Relaxed structures: Mn3Fe3Ni

One point defect at a time was put into Mn3Fe3Ni: Fe vacancy (next to 6 Fe, 5 Mn and 3 Ni); Mn-on-Ni antisite. The perfect cell has 28 atoms. Its lattice was held, and the atoms relaxed.

Mn3Fe3Ni (R3m), spin-polarized, relaxed in r2SCAN (second run):
{"group": "R3m", "cell": {"a": 4.158, "c": 18.003}, "sites": [["Fe", "3a", 0, 0, 0.1422], ["Fe", "3a", 0, 0, 0.4309], ["Fe", "3a", 0, 0, 0.5722], ["Mn", "3a", 0, 0, 0.0029], ["Mn", "3a", 0, 0, 0.2813], ["Mn", "3a", 0, 0, 0.8558], ["Ni", "3a", 0, 0, 0.7147]]}

A neutral Fe vacancy (next to 6 Fe, 5 Mn and 3 Ni) in Mn3Fe3Ni (R3m), 28-atom cell, spin-polarized, relaxed in PBEsol (doubtful):
{"group": "R3m", "cell": {"a": 7.906, "c": 16.921}, "sites": [["Fe", "3a", 0, 0, 0.0705], ["Fe", "3a", 0, 0, 0.9305], ["Fe", "9b", 0.0038, 0.5019, 0.068], ["Fe", "9b", 0.1669, 0.3338, 0.6917], ["Fe", "9b", 0.1701, 0.3401, 0.2632], ["Mn", "3a", 0, 0, 0.2149], ["Mn", "3a", 0, 0, 0.4932], ["Mn", "3a", 0, 0, 0.6364], ["Mn", "9b", 0.0017, 0.5008, 0.5088], ["Mn", "9b", 0.1691, 0.3381, 0.5447], ["Mn", "9b", 0.1727, 0.3455, 0.9776], ["Ni", "3a", 0, 0, 0.779], ["Ni", "9b", 0.1669, 0.3339, 0.1185]]}

A neutral Mn-on-Ni antisite in Mn3Fe3Ni (R3m), 28-atom cell, spin-polarized, relaxed in PBEsol (doubtful):
{"group": "R3m", "cell": {"a": 7.906, "c": 16.921}, "sites": [["Fe", "3a", 0, 0, 0.0712], ["Fe", "3a", 0, 0, 0.3577], ["Fe", "3a", 0, 0, 0.9299], ["Fe", "9b", 0.0001, 0.5, 0.9302], ["Fe", "9b", 0.1673, 0.3345, 0.4033], ["Fe", "9b", 0.1679, 0.3357, 0.6913], ["Mn", "3a", 0, 0, 0.2131], ["Mn", "3a", 0, 0, 0.5045], ["Mn", "3a", 0, 0, 0.6434], ["Mn", "3a", 0, 0, 0.7798], ["Mn", "9b", 0.0018, 0.5009, 0.6411], ["Mn", "9b", 0.1671, 0.3342, 0.5451], ["Mn", "9b", 0.1678, 0.3356, 0.8399], ["Ni", "9b", 0.1669, 0.3338, 0.1159]]}

A neutral Mn-on-Ni antisite in Mn3Fe3Ni (R3m), 28-atom cell, spin-polarized, relaxed in r2SCAN (second run):
{"group": "R3m", "cell": {"a": 8.316, "c": 18.003}, "sites": [["Fe", "3a", 0, 0, 0.0748], ["Fe", "3a", 0, 0, 0.3614], ["Fe", "3a", 0, 0, 0.9432], ["Fe", "9b", 0.0003, 0.5001, 0.3568], ["Fe", "9b", 0.0031, 0.5015, 0.0669], ["Fe", "9b", 0.1695, 0.339, 0.256], ["Mn", "3a", 0, 0, 0.229], ["Mn", "3a", 0, 0, 0.4975], ["Mn", "3a", 0, 0, 0.6432], ["Mn", "3a", 0, 0, 0.7895], ["Mn", "9b", 0.1701, 0.3403, 0.978], ["Mn", "9b", 0.1752, 0.3503, 0.5485], ["Mn", "9b", 0.1769, 0.3538, 0.8293], ["Ni", "9b", 0.1692, 0.3383, 0.1183]]}
